Relaxed structures from a DFT study of 2H-MoS2 (P63/mmc) with V on 2% of the Mo sites (3.7×10²⁰ cm⁻³); bulk layered crystal, periodic array of neutral dopants, at the undoped r2SCAN+rVV10 lattice

They can include metastable forms, forms that only their symmetry keeps from distorting, and reference structures, such as a clean host or a free molecule. Many lattices were held, and may come from another functional.

A doped cell (49 Mo, 100 S and 1 V atoms), relaxed in r2SCAN+rVV10 on the undoped crystal's lattice:
150
Lattice="0 0 -12.4361 7.933 -13.7404 0 -7.933 -13.7404 0" pbc="T T T"
S 0 -23.859 -10.852
S -1.583 -21.071 -10.884
S 1.583 -21.071 -10.884
S -3.172 -18.32 -10.884
S 0 -18.32 -10.884
S 3.172 -18.32 -10.884
S -4.76 -15.568 -10.884
S -1.586 -15.573 -10.884
S 1.586 -15.573 -10.884
S 4.76 -15.568 -10.884
S -6.383 -12.803 -10.852
S -3.177 -12.826 -10.884
S 0 -12.826 -10.884
S 3.177 -12.826 -10.884
S 6.383 -12.803 -10.852
S -4.763 -10.078 -10.883
S -1.588 -10.078 -10.883
S 1.588 -10.078 -10.883
S 4.763 -10.078 -10.883
S -3.175 -7.328 -10.883
S 0 -7.328 -10.883
S 3.175 -7.328 -10.883
S -1.588 -4.578 -10.883
S 1.588 -4.578 -10.883
S 0 -1.828 -10.883
V 0 -25.649 -9.327
Mo -1.587 -22.901 -9.327
Mo 1.587 -22.901 -9.327
Mo -3.17 -20.152 -9.327
Mo 0 -20.152 -9.327
Mo 3.17 -20.152 -9.327
Mo -4.758 -17.402 -9.327
Mo -1.586 -17.404 -9.327
Mo 1.586 -17.404 -9.327
Mo 4.758 -17.402 -9.327
Mo -6.347 -14.657 -9.327
Mo -3.173 -14.657 -9.327
Mo 0 -14.658 -9.327
Mo 3.173 -14.657 -9.327
Mo 6.347 -14.657 -9.327
Mo -4.76 -11.908 -9.327
Mo -1.588 -11.911 -9.327
Mo 1.588 -11.911 -9.327
Mo 4.76 -11.908 -9.327
Mo -3.175 -9.161 -9.327
Mo 0 -9.162 -9.327
Mo 3.175 -9.161 -9.327
Mo -1.588 -6.412 -9.327
Mo 1.588 -6.412 -9.327
Mo 0 -3.662 -9.327
S 0 -23.859 -7.802
S -1.583 -21.071 -7.77
S 1.583 -21.071 -7.77
S -3.172 -18.32 -7.771
S 0 -18.32 -7.77
S 3.172 -18.32 -7.771
S -4.76 -15.568 -7.77
S -1.586 -15.573 -7.77
S 1.586 -15.573 -7.77
S 4.76 -15.568 -7.77
S -6.383 -12.803 -7.802
S -3.177 -12.826 -7.77
S 0 -12.826 -7.771
S 3.177 -12.826 -7.77
S 6.383 -12.803 -7.802
S -4.763 -10.078 -7.771
S -1.588 -10.078 -7.771
S 1.588 -10.078 -7.771
S 4.763 -10.078 -7.771
S -3.175 -7.328 -7.771
S 0 -7.328 -7.771
S 3.175 -7.328 -7.771
S -1.588 -4.578 -7.771
S 1.588 -4.578 -7.771
S 0 -1.828 -7.771
S 0 -25.649 -4.667
S -1.586 -22.902 -4.667
S 1.586 -22.902 -4.667
S -3.173 -20.153 -4.667
S 0 -20.153 -4.667
S 3.173 -20.153 -4.667
S -4.76 -17.404 -4.667
S -1.587 -17.405 -4.666
S 1.587 -17.405 -4.666
S 4.76 -17.404 -4.667
S -6.347 -14.655 -4.667
S -3.174 -14.656 -4.667
S 0 -14.656 -4.666
S 3.174 -14.656 -4.667
S 6.347 -14.655 -4.667
S -4.761 -11.909 -4.667
S -1.587 -11.908 -4.667
S 1.587 -11.908 -4.667
S 4.761 -11.909 -4.667
S -3.174 -9.161 -4.667
S 0 -9.16 -4.667
S 3.174 -9.161 -4.667
S -1.587 -6.412 -4.667
S 1.587 -6.412 -4.667
S 0 -3.664 -4.667
Mo 0 -23.817 -3.109
Mo -1.587 -21.07 -3.109
Mo 1.587 -21.07 -3.109
Mo -3.174 -18.321 -3.109
Mo 0 -18.321 -3.109
Mo 3.174 -18.321 -3.109
Mo -4.761 -15.572 -3.109
Mo -1.587 -15.572 -3.109
Mo 1.587 -15.572 -3.109
Mo 4.761 -15.572 -3.109
Mo -6.347 -12.824 -3.109
Mo -3.174 -12.824 -3.109
Mo 0 -12.824 -3.109
Mo 3.174 -12.824 -3.109
Mo 6.347 -12.824 -3.109
Mo -4.761 -10.077 -3.109
Mo -1.587 -10.076 -3.109
Mo 1.587 -10.076 -3.109
Mo 4.761 -10.077 -3.109
Mo -3.173 -7.328 -3.109
Mo 0 -7.328 -3.109
Mo 3.173 -7.328 -3.109
Mo -1.586 -4.58 -3.109
Mo 1.586 -4.58 -3.109
Mo 0 -1.831 -3.109
S 0 -25.649 -1.551
S -1.586 -22.902 -1.551
S 1.586 -22.902 -1.551
S -3.173 -20.153 -1.551
S 0 -20.153 -1.551
S 3.173 -20.153 -1.551
S -4.76 -17.404 -1.551
S -1.587 -17.405 -1.552
S 1.587 -17.405 -1.552
S 4.76 -17.404 -1.551
S -6.347 -14.655 -1.551
S -3.174 -14.656 -1.551
S 0 -14.656 -1.552
S 3.174 -14.656 -1.551
S 6.347 -14.655 -1.551
S -4.761 -11.909 -1.551
S -1.587 -11.908 -1.551
S 1.587 -11.908 -1.551
S 4.761 -11.909 -1.551
S -3.174 -9.161 -1.552
S 0 -9.16 -1.551
S 3.174 -9.161 -1.552
S -1.587 -6.412 -1.551
S 1.587 -6.412 -1.551
S 0 -3.664 -1.552
